Computed properties of Ga3AlN3Sb (Pm)

Ga3AlN3Sb was derived from Ga3AlN3P (Pm; itself made from GaN by substitution) by replacing P by Sb.

How was it computed?
r2SCAN: meta-GGA DFT (VASP), gave the structure
PBEsol: plane-wave DFT (VASP), relaxed for itself
PET-MAD-S 1.6: machine-learned potential, relaxed for itself

Computing times, on virtual CPUs of a shared AMD EPYC server
Method | k-points | One run
r2SCAN (VASP) | 7×11×6 | 4.1 min on 6 CPUs
PBEsol (VASP) | 7×11×6 | 4.5 min on 2 CPUs
r2SCAN+D4 (VASP) | 7×11×6 | 8.1 min on 4 CPUs
MGGAC (VASP) | 7×11×6 | 4.8 min on 4 CPUs
HSE06 (VASP) | 6×10×6 | 95 min on 16 CPUs
PET-MAD-S 1.6 | n/a | under 1 s on 1 CPU
One run is the wall time to compute the 8-atom cell from scratch, at fixed geometry with those k-points, plus any analysis of its bands, orbitals and charges, which differs between methods. HSE06 (VASP) takes its exact exchange from every second k-point along each axis.

The cell's proportions changed by 34% as it relaxed. A machine-learned potential finds that this structure, once disturbed, distorts and gains at least 9 meV per atom. The density of states is a broadened average over interpolated bands, and can be 20% or more from the value at the Fermi level itself.

What does the calculation predict?
Property | Method and value
Formation energy (eV/atom) | r2SCAN gives −0.417, PBEsol gives −0.365, PET-MAD-S 1.6 gives −0.417
Volume per atom (Å³) | r2SCAN gives 15.75, PBEsol gives 15.60, PET-MAD-S 1.6 gives 15.65
Bulk modulus (GPa) | PET-MAD-S 1.6 gives 67
Density of states at E_F (states/eV per atom) | r2SCAN gives 0.16, PBEsol gives 0.19

It has no band gap in r2SCAN. It has none in HSE06 either.

What is known of its stability?
At 0 K, PET-MAD-S 1.6 finds no imaginary vibration in a supercell of 64 atoms.

Where are the atoms?
The crystal is monoclinic (Pm). Its primitive cell in fractional coordinates:
a, b, c = 5.188, 3.255, 7.464 Å; α, β, γ = 90°, 91.11°, 90°
N 0.1307 0.5 0.8507
N 0.6146 0 0.7594
N 0.6172 0.5 0.0933
Al 0.4999 0.5 0.8448
Sb 0.1024 0 0.3797
Ga 0.9703 0 0.7458
Ga 0.5734 0 0.2373
Ga 0.9916 0.5 0.0889